Relaxed structures: WMo3Te8

In WMo3Te8, every Te atom was replaced by S or Se. Each began in the structure of WMo3Te8, and the atoms and the lattice relaxed within its symmetry.

WMo3Se8 (Pm), relaxed in PBE+D3(BJ) (GPAW):
{"group": "Pm", "cell": {"a": 5.917, "b": 3.272, "c": 12.504, "beta": 94.87}, "sites": [["Mo", "1a", 0.1934, 0, 0.0077], ["Mo", "1a", 0.689, 0, 0.4932], ["Mo", "1b", 0.3085, 0.5, 0.5063], ["Se", "1a", 0.0538, 0, 0.3886], ["Se", "1a", 0.4436, 0, 0.6494], ["Se", "1a", 0.5987, 0, 0.1115], ["Se", "1a", 0.8948, 0, 0.8494], ["Se", "1b", 0.1063, 0.5, 0.1508], ["Se", "1b", 0.4052, 0.5, 0.8889], ["Se", "1b", 0.5541, 0.5, 0.3503], ["Se", "1b", 0.9438, 0.5, 0.6109], ["W", "1b", 0.8088, 0.5, 0.993]]}
